Relaxed structures: GeBiGaS4

In GeBiGaS4, every Bi atom was replaced by Sc or In. Each began in the structure of GeBiGaS4, and the atoms and the lattice relaxed within its symmetry.

GeInGaS4 (I-4m2), held on the lattice of GeBiGaS4, relaxed in PBE (VASP):
{"group": "I-4m2", "cell": {"a": 5.47, "c": 10.498}, "sites": [["Ga", "2b", 0, 0, 0.5], ["Ge", "2a", 0, 0, 0], ["In", "2d", 0, 0.5, 0.75], ["S", "4e", 0, 0, 0.2727], ["S", "4f", 0, 0.5, 0.5088]]}
